Relaxed structures: Pb4Cd2Se3Te3

Hydrostatic pressure was applied to Pb4Cd2Se3Te3. The atoms and the lattice relaxed at each pressure.

Pb4Cd2Se3Te3 (Cm), at 1.5 GPa, relaxed in HSE06 (VASP):
{"group": "Cm", "cell": {"a": 14.332, "b": 4.351, "c": 12.246, "beta": 115.07}, "sites": [["Cd", "2a", 0.1735, 0.5, 0.5948], ["Cd", "2a", 0.3134, 0, 0.8945], ["Pb", "2a", 0.0041, 0, 0.2602], ["Pb", "2a", 0.1558, 0.5, 0.073], ["Pb", "2a", 0.3539, 0, 0.4312], ["Pb", "2a", 0.4953, 0.5, 0.7429], ["Se", "2a", 0.0245, 0, 0.5142], ["Se", "2a", 0.1691, 0.5, 0.8236], ["Se", "2a", 0.3247, 0, 0.6698], ["Te", "2a", 0.1804, 0.5, 0.3499], ["Te", "2a", 0.3292, 0, 0.1569], ["Te", "2a", 0.4761, 0.5, 0.989]]}

Pb4Cd2Se3Te3 (Cm), at 1.5 GPa, relaxed in r2SCAN (VASP):
{"group": "Cm", "cell": {"a": 14.381, "b": 4.358, "c": 12.266, "beta": 115.17}, "sites": [["Cd", "2a", 0.187, 0.5, 0.1052], ["Cd", "2a", 0.3259, 0, 0.4049], ["Pb", "2a", 0.0048, 0, 0.2574], ["Pb", "2a", 0.1454, 0.5, 0.5683], ["Pb", "2a", 0.3447, 0, 0.9271], ["Pb", "2a", 0.4958, 0.5, 0.7399], ["Se", "2a", 0.1757, 0.5, 0.3299], ["Se", "2a", 0.3313, 0, 0.1768], ["Se", "2a", 0.4748, 0.5, 0.4857], ["Te", "2a", 0.0243, 0, 0.0119], ["Te", "2a", 0.1711, 0.5, 0.8435], ["Te", "2a", 0.3194, 0, 0.6496]]}

Pb4Cd2Se3Te3 (Cm), at 3 GPa, relaxed in HSE06 (VASP):
{"group": "Cm", "cell": {"a": 14.209, "b": 4.316, "c": 12.145, "beta": 115.13}, "sites": [["Cd", "2a", 0.1743, 0.5, 0.5945], ["Cd", "2a", 0.3125, 0, 0.8952], ["Pb", "2a", 0.0046, 0, 0.2603], ["Pb", "2a", 0.1551, 0.5, 0.0725], ["Pb", "2a", 0.3551, 0, 0.4318], ["Pb", "2a", 0.4952, 0.5, 0.743], ["Se", "2a", 0.0254, 0, 0.5145], ["Se", "2a", 0.168, 0.5, 0.8236], ["Se", "2a", 0.3244, 0, 0.6698], ["Te", "2a", 0.181, 0.5, 0.3495], ["Te", "2a", 0.3291, 0, 0.1568], ["Te", "2a", 0.4753, 0.5, 0.9886]]}

Pb4Cd2Se3Te3 (Cm), at 3 GPa, relaxed in PBEsol (VASP):
{"group": "Cm", "cell": {"a": 14.045, "b": 4.281, "c": 12.017, "beta": 115.16}, "sites": [["Cd", "2a", 0.176, 0.5, 0.5942], ["Cd", "2a", 0.3106, 0, 0.8959], ["Pb", "2a", 0.0052, 0, 0.2605], ["Pb", "2a", 0.1533, 0.5, 0.0716], ["Pb", "2a", 0.3581, 0, 0.4332], ["Pb", "2a", 0.4948, 0.5, 0.7427], ["Se", "2a", 0.0277, 0, 0.5156], ["Se", "2a", 0.1668, 0.5, 0.8228], ["Se", "2a", 0.3238, 0, 0.6701], ["Te", "2a", 0.1823, 0.5, 0.3498], ["Te", "2a", 0.3285, 0, 0.156], ["Te", "2a", 0.4729, 0.5, 0.9876]]}

Pb4Cd2Se3Te3 (Cm), at 3 GPa, relaxed in r2SCAN (VASP):
{"group": "Cm", "cell": {"a": 14.26, "b": 4.323, "c": 12.165, "beta": 115.21}, "sites": [["Cd", "2a", 0.1748, 0.5, 0.5947], ["Cd", "2a", 0.3122, 0, 0.8958], ["Pb", "2a", 0.0046, 0, 0.2601], ["Pb", "2a", 0.1547, 0.5, 0.0723], ["Pb", "2a", 0.3558, 0, 0.4326], ["Pb", "2a", 0.495, 0.5, 0.7425], ["Se", "2a", 0.0261, 0, 0.5145], ["Se", "2a", 0.1678, 0.5, 0.8231], ["Se", "2a", 0.3241, 0, 0.6703], ["Te", "2a", 0.1812, 0.5, 0.3499], ["Te", "2a", 0.3288, 0, 0.1566], ["Te", "2a", 0.475, 0.5, 0.9877]]}

Pb4Cd2Se3Te3 (Cm), at 4.5 GPa, relaxed in HSE06 (VASP):
{"group": "Cm", "cell": {"a": 14.097, "b": 4.285, "c": 12.053, "beta": 115.18}, "sites": [["Cd", "2a", 0.1884, 0.5, 0.1043], ["Cd", "2a", 0.3251, 0, 0.4058], ["Pb", "2a", 0.0051, 0, 0.2571], ["Pb", "2a", 0.1438, 0.5, 0.5676], ["Pb", "2a", 0.3455, 0, 0.928], ["Pb", "2a", 0.495, 0.5, 0.7397], ["Se", "2a", 0.1758, 0.5, 0.3301], ["Se", "2a", 0.3329, 0, 0.1766], ["Se", "2a", 0.4738, 0.5, 0.4853], ["Te", "2a", 0.0254, 0, 0.0117], ["Te", "2a", 0.171, 0.5, 0.8431], ["Te", "2a", 0.3183, 0, 0.6509]]}

Pb4Cd2Se3Te3 (Cm), at 4.5 GPa, relaxed in PBEsol (VASP):
{"group": "Cm", "cell": {"a": 13.939, "b": 4.253, "c": 11.93, "beta": 115.21}, "sites": [["Cd", "2a", 0.1903, 0.5, 0.1039], ["Cd", "2a", 0.3236, 0, 0.406], ["Pb", "2a", 0.0055, 0, 0.2574], ["Pb", "2a", 0.1409, 0.5, 0.5661], ["Pb", "2a", 0.3473, 0, 0.9289], ["Pb", "2a", 0.4945, 0.5, 0.7394], ["Se", "2a", 0.1761, 0.5, 0.3298], ["Se", "2a", 0.3339, 0, 0.1774], ["Se", "2a", 0.4714, 0.5, 0.4841], ["Te", "2a", 0.0278, 0, 0.0127], ["Te", "2a", 0.1716, 0.5, 0.8438], ["Te", "2a", 0.317, 0, 0.6505]]}

Pb4Cd2Se3Te3 (Cm), at 4.5 GPa, relaxed in r2SCAN (VASP):
{"group": "Cm", "cell": {"a": 14.153, "b": 4.292, "c": 12.074, "beta": 115.28}, "sites": [["Cd", "2a", 0.1753, 0.5, 0.5945], ["Cd", "2a", 0.3114, 0, 0.8961], ["Pb", "2a", 0.0049, 0, 0.26], ["Pb", "2a", 0.1541, 0.5, 0.072], ["Pb", "2a", 0.3568, 0, 0.433], ["Pb", "2a", 0.4948, 0.5, 0.7424], ["Se", "2a", 0.0269, 0, 0.5147], ["Se", "2a", 0.1669, 0.5, 0.8231], ["Se", "2a", 0.324, 0, 0.6703], ["Te", "2a", 0.1819, 0.5, 0.3497], ["Te", "2a", 0.3287, 0, 0.1567], ["Te", "2a", 0.4743, 0.5, 0.9874]]}
